Computed properties of Ru4Co2Cu2Al7 (Cm)

The starting structure is that of Ru2Al3 (I4/mmm), with 2/9 of the Al replaced by Co and 1/3 of the Ru replaced by Cu in one ordered arrangement.

Method
The geometry is from PBEsol (420 eV cutoff) under symmetry constraints. Values from the machine-learned potential SevenNet-l3i5 and r2SCAN follow a separate relaxation.

Computing times, on virtual CPUs of a shared Intel Xeon (Granite Rapids) server
Method | k-points | One run
PBEsol | 11×11×4 | 2.8 min on 16 CPUs
r2SCAN | 11×11×4 | 3.2 min on 16 CPUs
SevenNet-l3i5 | n/a | under 1 s on 1 CPU
One run is the wall time to compute the 15-atom cell from scratch, at fixed geometry with those k-points, plus any analysis of its bands, orbitals and charges, which differs between methods.

The density of states is a broadened average over interpolated bands, and can be 20% or more from the value at the Fermi level itself. Bulk Ru4Co2Cu2Al7 was computed with parallel spins. At its relaxed geometry under PBEsol, one antiparallel start ends within 15 meV per magnetic atom, so the true order is left open.

Structure
data_Ru4Co2Cu2Al7
_symmetry_space_group_name_H-M 'Cm'
_symmetry_Int_Tables_number 8
_cell_length_a 14.496
_cell_length_b 3.017
_cell_length_c 9.099
_cell_angle_alpha 90
_cell_angle_beta 101.95
_cell_angle_gamma 90
loop_
_atom_site_label
_atom_site_fract_x
_atom_site_fract_y
_atom_site_fract_z
Al1 0.9946 0 0.9878
Al2 0.2041 0 0.0859
Al3 0.9968 0 0.3271
Al4 0.8134 0 0.588
Al5 0.1922 0 0.3867
Al6 0.8045 0 0.9375
Al7 0.1929 0 0.7292
Co1 0.7931 0 0.2857
Co2 0.0054 0 0.673
Cu1 0.594 0 0.1886
Cu2 0.6005 0 0.536
Ru1 0.3953 0 0.1379
Ru2 0.4104 0 0.4662
Ru3 0.6099 0 0.8799
Ru4 0.3928 0 0.7904

Properties
Property | Method and value
Formation energy (eV/atom) | PBEsol gives −0.324, SevenNet-l3i5 gives −0.398
Bulk modulus (GPa) | SevenNet-l3i5 gives 170
Density of states within 0.4 eV of E_F (states/eV per atom) | PBEsol gives 0.65, r2SCAN gives 0.42

Stability
At 0 K, SevenNet-l3i5 finds no imaginary vibration in a supercell of 60 atoms.